Relaxed structures: Ta2CN

One point defect at a time was put into Ta2CN: C vacancy; N vacancy; Ta vacancy (next to 3 C and 1 N). The perfect cell has 36 atoms. Its lattice was held, and the atoms relaxed.

Ta2CN (P3m1), relaxed in r2SCAN:
{"group": "P3m1", "cell": {"a": 3.251, "c": 5.887}, "sites": [["C", "1c", "2/3", "1/3", 0.8679], ["N", "1b", "1/3", "2/3", 0.3628], ["Ta", "1b", "1/3", "2/3", 0.0176], ["Ta", "1c", "2/3", "1/3", 0.5218]]}

Ta2CN (P3m1), relaxed in PBE:
{"group": "P3m1", "cell": {"a": 3.264, "c": 5.911}, "sites": [["C", "1b", "1/3", "2/3", 0.8676], ["N", "1c", "2/3", "1/3", 0.363], ["Ta", "1b", "1/3", "2/3", 0.5215], ["Ta", "1c", "2/3", "1/3", 0.0179]]}

Ta2CN (P3m1), relaxed in r2SCAN+D3(BJ):
{"group": "P3m1", "cell": {"a": 3.239, "c": 5.878}, "sites": [["C", "1b", "1/3", "2/3", 0.1323], ["N", "1c", "2/3", "1/3", 0.6374], ["Ta", "1b", "1/3", "2/3", 0.478], ["Ta", "1c", "2/3", "1/3", 0.9823]]}

A neutral C vacancy in Ta2CN (P3m1), 36-atom cell, relaxed in r2SCAN:
{"group": "R3m", "cell": {"a": 9.753, "c": 17.662}, "sites": [["C", "3a", 0, 0, 0.4917], ["C", "3a", 0, 0, 0.8368], ["C", "18c", 0.0004, 0.3306, 0.5185], ["N", "9b", 0.2117, 0.4234, 0.3512], ["N", "9b", 0.2168, 0.4335, 0.0084], ["N", "9b", 0.2168, 0.1084, 0.0066], ["Ta", "3a", 0, 0, 0.0725], ["Ta", "3a", 0, 0, 0.3654], ["Ta", "3a", 0, 0, 0.7139], ["Ta", "9b", 0.2003, 0.1002, 0.2186], ["Ta", "9b", 0.2069, 0.1035, 0.5649], ["Ta", "9b", 0.2177, 0.1089, 0.8932], ["Ta", "18c", 0.0182, 0.3509, 0.7353]]}

A neutral C vacancy in Ta2CN (P3m1), 36-atom cell, relaxed in PBE:
{"group": "R3m", "cell": {"a": 9.793, "c": 17.733}, "sites": [["C", "3a", 0, 0, 0.4927], ["C", "3a", 0, 0, 0.8363], ["C", "18c", 0.0004, 0.3309, 0.5183], ["N", "9b", 0.2128, 0.4255, 0.3503], ["N", "9b", 0.2166, 0.4332, 0.008], ["N", "9b", 0.219, 0.1095, 0.0076], ["Ta", "3a", 0, 0, 0.0718], ["Ta", "3a", 0, 0, 0.3664], ["Ta", "3a", 0, 0, 0.7146], ["Ta", "9b", 0.2004, 0.1002, 0.2187], ["Ta", "9b", 0.2078, 0.1039, 0.5648], ["Ta", "9b", 0.217, 0.1085, 0.8938], ["Ta", "18c", 0.0006, 0.3179, 0.0684]]}

A neutral C vacancy in Ta2CN (P3m1), 36-atom cell, relaxed in r2SCAN+D3(BJ):
{"group": "R3m", "cell": {"a": 9.718, "c": 17.633}, "sites": [["C", "3a", 0, 0, 0.1697], ["C", "3a", 0, 0, 0.8246], ["C", "18c", 0.0005, 0.3307, 0.8518], ["N", "9b", 0.2115, 0.4229, 0.6843], ["N", "9b", 0.2166, 0.4332, 0.3415], ["N", "9b", 0.2167, 0.1083, 0.3401], ["Ta", "3a", 0, 0, 0.0473], ["Ta", "3a", 0, 0, 0.4058], ["Ta", "3a", 0, 0, 0.6989], ["Ta", "9b", 0.2001, 0.1, 0.5521], ["Ta", "9b", 0.2071, 0.1036, 0.8983], ["Ta", "9b", 0.2174, 0.1087, 0.2267], ["Ta", "18c", 0.0179, 0.3506, 0.0687]]}

A neutral N vacancy in Ta2CN (P3m1), 36-atom cell, relaxed in r2SCAN:
{"group": "R3m", "cell": {"a": 9.753, "c": 17.662}, "sites": [["C", "9b", 0.0966, 0.5483, 0.0828], ["C", "9b", 0.0991, 0.5495, 0.7315], ["C", "9b", 0.1057, 0.2114, 0.7204], ["N", "3a", 0, 0, 0.2252], ["N", "3a", 0, 0, 0.5677], ["N", "18c", 0.0084, 0.3555, 0.9027], ["Ta", "3a", 0, 0, 0.1079], ["Ta", "3a", 0, 0, 0.4427], ["Ta", "3a", 0, 0, 0.7836], ["Ta", "9b", 0.0963, 0.5482, 0.2726], ["Ta", "9b", 0.0999, 0.1998, 0.297], ["Ta", "9b", 0.1072, 0.2143, 0.945], ["Ta", "18c", 0.0015, 0.3518, 0.4534]]}

A neutral N vacancy in Ta2CN (P3m1), 36-atom cell, relaxed in PBE:
{"group": "R3m", "cell": {"a": 9.793, "c": 17.733}, "sites": [["C", "9b", 0.0972, 0.5486, 0.0823], ["C", "9b", 0.1007, 0.5503, 0.7304], ["C", "9b", 0.1057, 0.2114, 0.7214], ["N", "3a", 0, 0, 0.2261], ["N", "3a", 0, 0, 0.5687], ["N", "18c", 0.0103, 0.3556, 0.9028], ["Ta", "3a", 0, 0, 0.1081], ["Ta", "3a", 0, 0, 0.4454], ["Ta", "3a", 0, 0, 0.7847], ["Ta", "9b", 0.0965, 0.5483, 0.2727], ["Ta", "9b", 0.101, 0.202, 0.2966], ["Ta", "9b", 0.1064, 0.2128, 0.9444], ["Ta", "18c", 0.0006, 0.35, 0.4531]]}

A neutral N vacancy in Ta2CN (P3m1), 36-atom cell, relaxed in r2SCAN+D3(BJ):
{"group": "R3m", "cell": {"a": 9.718, "c": 17.633}, "sites": [["C", "9b", 0.0965, 0.5482, 0.4163], ["C", "9b", 0.0989, 0.5494, 0.0645], ["C", "9b", 0.1056, 0.2111, 0.0536], ["N", "3a", 0, 0, 0.5586], ["N", "3a", 0, 0, 0.9011], ["N", "18c", 0.0088, 0.3559, 0.236], ["Ta", "3a", 0, 0, 0.1174], ["Ta", "3a", 0, 0, 0.4414], ["Ta", "3a", 0, 0, 0.7765], ["Ta", "9b", 0.0964, 0.5482, 0.6059], ["Ta", "9b", 0.1001, 0.2002, 0.6305], ["Ta", "9b", 0.1069, 0.2138, 0.2781], ["Ta", "18c", 0.0014, 0.3518, 0.7867]]}

A neutral Ta vacancy (next to 3 C and 1 N) in Ta2CN (P3m1), 36-atom cell, relaxed in r2SCAN:
{"group": "R3m", "cell": {"a": 9.753, "c": 17.662}, "sites": [["C", "9b", 0.099, 0.5495, 0.0707], ["C", "9b", 0.1046, 0.5523, 0.7346], ["C", "9b", 0.1077, 0.5539, 0.3971], ["N", "3a", 0, 0, 0.2231], ["N", "3a", 0, 0, 0.5628], ["N", "3a", 0, 0, 0.9351], ["N", "18c", 0.0107, 0.3392, 0.5641], ["Ta", "3a", 0, 0, 0.1126], ["Ta", "3a", 0, 0, 0.4339], ["Ta", "9b", 0.0956, 0.5478, 0.6182], ["Ta", "9b", 0.1058, 0.2116, 0.6177], ["Ta", "9b", 0.1073, 0.2145, 0.2886], ["Ta", "18c", 0.0019, 0.3409, 0.4489]]}

A neutral Ta vacancy (next to 3 C and 1 N) in Ta2CN (P3m1), 36-atom cell, relaxed in PBE:
{"group": "R3m", "cell": {"a": 9.793, "c": 17.733}, "sites": [["C", "9b", 0.1081, 0.554, 0.3996], ["C", "9b", 0.1089, 0.2178, 0.4009], ["C", "9b", 0.109, 0.2181, 0.0669], ["N", "3a", 0, 0, 0.236], ["N", "3a", 0, 0, 0.5706], ["N", "3a", 0, 0, 0.9216], ["N", "18c", 0.0023, 0.3303, 0.8957], ["Ta", "3a", 0, 0, 0.1219], ["Ta", "3a", 0, 0, 0.4536], ["Ta", "9b", 0.1032, 0.5516, 0.9515], ["Ta", "9b", 0.1064, 0.5532, 0.6175], ["Ta", "9b", 0.1109, 0.5554, 0.286], ["Ta", "18c", 0.0032, 0.3334, 0.7801]]}

A neutral Ta vacancy (next to 3 C and 1 N) in Ta2CN (P3m1), 36-atom cell, relaxed in r2SCAN+D3(BJ):
{"group": "R3m", "cell": {"a": 9.718, "c": 17.633}, "sites": [["C", "9b", 0.1016, 0.5508, 0.4038], ["C", "9b", 0.1067, 0.5533, 0.0663], ["C", "9b", 0.1092, 0.5546, 0.7321], ["N", "3a", 0, 0, 0.2644], ["N", "3a", 0, 0, 0.557], ["N", "3a", 0, 0, 0.8971], ["N", "18c", 0.0093, 0.3373, 0.8972], ["Ta", "3a", 0, 0, 0.4466], ["Ta", "3a", 0, 0, 0.7721], ["Ta", "9b", 0.0967, 0.5483, 0.9501], ["Ta", "9b", 0.1061, 0.2122, 0.9526], ["Ta", "9b", 0.1079, 0.2158, 0.6219], ["Ta", "18c", 0.0007, 0.3394, 0.782]]}
